Crystal record: Sn3S4Te2 (P3m1)

Sn3S4Te2 was modelled from Sn3S4Se2 (P3m1; itself made from SnS2 by substitution) by replacing Se by Te.

GPAW relaxed the cell in PBE+D3(BJ), with GPAW's PBE PAW data sets, plane waves to 550 eV, Gaussian smearing of 0.1 eV, D3(BJ) dispersion. That geometry also served for r2SCAN+rVV10 (VASP).

Computing times, on virtual CPUs of a shared server
Method | k-points | One run
PBE+D3(BJ) (GPAW) | 10×10×2 | 1.8 min on 4 CPUs
r2SCAN+rVV10 (VASP) | 10×10×2 | not given
HSE06 (VASP) | 6×6×1 | not given
One run is the wall time to compute the 9-atom cell from scratch, at fixed geometry with those k-points, plus any analysis of its bands, orbitals and charges, which differs between methods.

The density of states is a broadened average over interpolated bands, and can be 20% or more from the value at the Fermi level itself. The formation energy's elemental references include the S8 molecule.

Method | Formation energy (eV/atom) | Volume per atom (Å³) | Density of states within 0.4 eV of E_F (states/eV per atom)
PBE+D3(BJ) | −0.343 | 24.90 | 0.33
r2SCAN+rVV10 | n/a | n/a | 0.28

It has no band gap in PBE+D3(BJ), and the states at the Fermi level are mainly Te p, S p and Sn s.

{"space_group": "P3m1 (No. 156)", "abc_angstrom": [3.775, 3.775, 18.16], "angles": [90, 90, 120], "sites": [["S", "1c", 0.6667, 0.3333, 0.2611], ["S", "1b", 0.3333, 0.6667, 0.4205], ["S", "1c", 0.6667, 0.3333, 0.5687], ["S", "1c", 0.6667, 0.3333, 0.9121], ["Te", "1b", 0.3333, 0.6667, 0.0993], ["Te", "1b", 0.3333, 0.6667, 0.7552], ["Sn", "1a", 0, 0, 0.9931], ["Sn", "1a", 0, 0, 0.3414], ["Sn", "1a", 0, 0, 0.6485]]}